Relaxed structures: Lu5Ir2

Films of Lu5Ir2 with (001) faces were cut to different thicknesses. Each has the bulk's composition, and bare surfaces. The in-plane lattice was held at the bulk's, and all atoms relaxed.

Lu5Ir2 (C2/c), relaxed in r2SCAN:
{"group": "C2/c", "cell": {"a": 15.12, "b": 6.378, "c": 7.059, "beta": 96.97}, "sites": [["Ir", "8f", 0.1087, 0.2199, 0.5714], ["Lu", "4e", 0, 0.0706, 0.25], ["Lu", "8f", 0.0908, 0.3769, 0.9203], ["Lu", "8f", 0.2212, 0.0641, 0.3185]]}

Lu5Ir2 (C2/c), relaxed in PBEsol:
{"group": "C2/c", "cell": {"a": 14.991, "b": 6.301, "c": 7.011, "beta": 97.06}, "sites": [["Ir", "8f", 0.109, 0.2183, 0.5718], ["Lu", "4e", 0, 0.0716, 0.25], ["Lu", "8f", 0.0908, 0.3757, 0.9219], ["Lu", "8f", 0.2216, 0.0657, 0.3161]]}

The (001) surface of Lu5Ir2 (C2/c), 3.5 Å film, relaxed in r2SCAN:
7
Lattice="8.2046 -0.0137 0 -2.4694 5.8809 0 0 0 15.4768" pbc="T T F"
Lu -0.358 2.179 6.157
Lu 4.105 2.008 7.215
Ir 6.255 0.427 7.465
Lu -1.933 5.167 7.738
Ir 1.452 1.87 8.012
Lu 1.829 4.511 8.262
Lu 7.301 1.936 9.32

The (001) surface of Lu5Ir2 (C2/c), 3.5 Å film, relaxed in PBEsol:
7
Lattice="8.1308 -0.0021 0 -2.4391 5.8085 0 0 0 15.4768" pbc="T T F"
Lu -0.333 2.153 6.169
Lu 4.082 2.03 7.2
Ir 6.195 0.414 7.449
Lu -1.9 5.082 7.738
Ir 1.456 1.84 8.028
Lu 1.782 4.481 8.277
Lu 7.225 1.911 9.307

The (001) surface of Lu5Ir2 (C2/c), 7.0 Å film, relaxed in r2SCAN:
14
Lattice="8.2046 -0.0137 0 -2.4694 5.8809 0 0 0 18.9571" pbc="T T F"
Lu 0 2.772 6.664
Ir 6.282 0.702 6.783
Lu 3.505 0.909 7.254
Lu -2.149 5.511 7.829
Lu 3.139 4.323 8.247
Ir 1.473 2.035 8.735
Lu 6.244 1.83 9.15
Lu 0.294 4.375 9.807
Ir 5.065 4.169 10.222
Lu 3.4 1.881 10.71
Lu 0.482 0.708 11.128
Lu 3.033 5.295 11.703
Ir 0.256 5.502 12.174
Lu 6.538 3.432 12.293

The (001) surface of Lu5Ir2 (C2/c), 7.0 Å film, relaxed in PBEsol:
14
Lattice="8.1308 -0.0021 0 -2.4391 5.8085 0 0 0 18.9571" pbc="T T F"
Lu -0.001 2.737 6.674
Ir 6.228 0.703 6.794
Lu 3.482 0.909 7.283
Lu -2.118 5.423 7.834
Lu 3.104 4.269 8.249
Ir 1.45 2.002 8.756
Lu 6.204 1.805 9.157
Lu 0.284 4.335 9.8
Ir 5.038 4.139 10.201
Lu 3.384 1.872 10.708
Lu 0.475 0.72 11.123
Lu 3.006 5.232 11.674
Ir 0.26 5.437 12.163
Lu 6.489 3.404 12.283

The (001) surface of Lu5Ir2 (C2/c), 10.4 Å film, relaxed in r2SCAN:
21
Lattice="8.2046 -0.0137 0 -2.4694 5.8809 0 0 0 22.4374" pbc="T T F"
Ir 6.288 0.704 6.726
Lu 0.074 2.812 6.692
Lu 3.512 0.934 7.325
Lu -2.117 5.534 7.76
Lu 3.113 4.344 8.246
Ir 1.417 2.062 8.821
Lu 6.33 1.754 9.09
Lu 0.22 4.381 9.946
Ir 5.229 4.148 10.02
Lu 3.453 1.9 10.714
Lu 0.443 0.631 11.219
Lu 3.165 5.238 11.724
Ir 0.317 5.545 12.417
Lu 6.128 3.403 12.492
Lu 1.255 3.082 13.348
Ir 6.945 0.924 13.617
Lu 4.128 1.311 14.191
Lu 1.205 0.012 14.678
Lu 3.813 4.52 15.113
Lu -0.854 2.422 15.745
Ir 2.034 2.376 15.711

The (001) surface of Lu5Ir2 (C2/c), 10.4 Å film, relaxed in PBEsol:
21
Lattice="8.1308 -0.0021 0 -2.4391 5.8085 0 0 0 22.4374" pbc="T T F"
Lu 0.06 2.769 6.715
Ir 6.224 0.704 6.756
Lu 3.48 0.931 7.368
Lu -2.093 5.444 7.771
Lu 3.077 4.284 8.258
Ir 1.392 2.024 8.85
Lu 6.275 1.734 9.115
Lu 0.212 4.335 9.946
Ir 5.179 4.115 10.028
Lu 3.428 1.896 10.732
Lu 0.434 0.638 11.219
Lu 3.132 5.189 11.706
Ir 0.322 5.491 12.41
Lu 6.082 3.383 12.491
Lu 1.255 3.042 13.322
Ir 6.905 0.923 13.587
Lu 4.112 1.302 14.18
Lu 1.213 -0.001 14.667
Lu 3.785 4.475 15.069
Lu -0.825 2.398 15.723
Ir 2.026 2.357 15.682
